Crystal record: SmNiGa (Pnma)

The starting structure is Materials Project mp-1103079.

VASP relaxed the atoms and the lattice in PBE, with PBE PAW potentials (Ni_pv, Ga_d, Sm_3), a 520 eV cutoff, Gaussian smearing of 0.1 eV and 4×6×4 k-points along the computed cell's own vectors. The spins are collinear and spin–orbit coupling is left out, so no moment has an orbital part. An atom's moment is the part within a sphere round it, so the atoms' moments needn't add up to the cell's.

Computing times, on virtual CPUs of a shared Intel Xeon server
Method | k-points | Work | Runs | Total CPU time
PBE (VASP) | 4×6×4 | 1 cell of 12 atoms, relaxed | 9 | 7.9 h
A total includes any relaxation, mostly from another method's geometry, and further runs for band edges, spin states, other properties or references, whose cells and meshes can differ.

The 4f electrons of Sm are frozen in the core, as in Sm³⁺, so no computed moment includes theirs. By Hund's rules the free ion has 0.71 μB, from spin and orbit together, and a crystal's field can lower that. The PBE formation energy is against the pure elements, each relaxed by the same method, and has no fitted corrections. In a test on known compounds, such values lay typically 0.05 eV per atom from measured enthalpies, and over 0.18 in one case of ten. It doesn't show whether the crystal is stable against other compounds.

The crystal is orthorhombic, Pnma (No. 62), with a = 7.021 Å, b = 4.379 Å, c = 7.332 Å. These and the sites are of the conventional cell, and the computed one has 12 atoms.

Element | Site | Position | Spin moment in PBE, without the 4f electrons of Sm (μB)
Ni | 4c | 0.2040, 3/4, 0.4077 | 0.00
Ga | 4c | 0.1735, 1/4, 0.5809 | 0.00
Sm | 4c | 0.0246, 1/4, 0.1942 | 0.00

Net spin moment of the 12-atom cell, without the 4f electrons of Sm: PBE gives 0.00 μB
Formation energy: PBE gives −0.592 eV/atom
Volume: PBE gives 18.78 Å³ per atom

In PBE the state given has no atom with a moment of 0.1 μB or more, and no gap or one of under 0.1 eV. Its spins started with sizes of 1.5 μB on Ni. The crystal was first relaxed from a start with parallel spins, and two other patterns of signs were then tried at that geometry. Both ended with much the same moments as the first. An order that wasn't tried may lie lower. The relaxation kept the symmetry of the atoms and their starting spins. Any distortions of under 0.02 Å were then averaged out.